Crystal record: Ba3MgSn4O12 (Pmm2)

This crystal was derived from SrSnO3 (Imma) by replacing 75% of the Sr by Ba in an ordered pattern, then replacing Sr by Mg.

The geometry is from PBEsol (VASP, 520 eV cutoff) under symmetry constraints. Single-point runs followed with the hybrid HSE06@PBE (GPAW). Values from the machine-learned potential MACE-MPA-0 follow a separate relaxation.

Computing times, on virtual CPUs of a shared server
Method | k-points | One run
PBEsol (VASP) | 4×3×3 | not given
HSE06@PBE (GPAW) | 2×2×2 | 4.2 min on 6 CPUs
MACE-MPA-0 | n/a | under 1 s on 1 CPU
One run is the wall time to compute the 20-atom cell from scratch, at fixed geometry with those k-points, plus any analysis of its bands, orbitals and charges, which differs between methods.

An atom moved by 1.0 Å as the cell relaxed, so its bonds may not be those that it was built with. A machine-learned potential finds that this structure, once disturbed, distorts and gains at least 7 meV per atom.

Orthorhombic, Pmm2 (No. 25), with a = 5.783 Å, b = 8.144 Å, c = 5.918 Å
O 4i (0.233, 0.207, 0.232), 4i (0.259, 0.280, 0.737), 1a (0, 0, 0.516), 1d (1/2, 1/2, 0.049), 1c (1/2, 0, 0.943), 1b (0, 1/2, 0.444)
Ba 1c (1/2, 0, 0.505), 1b (0, 1/2, 0.996), 1d (1/2, 1/2, 0.498)
Mg 1a (0, 0, 0.163)
Sn 2g (0, 0.251, 0.508), 2h (1/2, 0.244, 0.996)

Method | Band gap (eV) | Formation energy (eV/atom) | Volume per atom (Å³) | Harmonic-mean electron mass (m_e)
PBEsol | 1.22 | −2.185 | 13.93 | 0.285
HSE06@PBE | 2.70 | n/a | n/a | n/a
MACE-MPA-0 | n/a | −2.208 | 14.40 | n/a

In PBEsol the gap is indirect; the valence edge is mainly O p; the conduction edge is mainly Sn s and O p. In GPAW, PBEsol gives a band gap of 1.32 eV.

At 0 K, MACE-MPA-0 finds it unstable, with imaginary vibration at the zone centre (down to 76i cm⁻¹).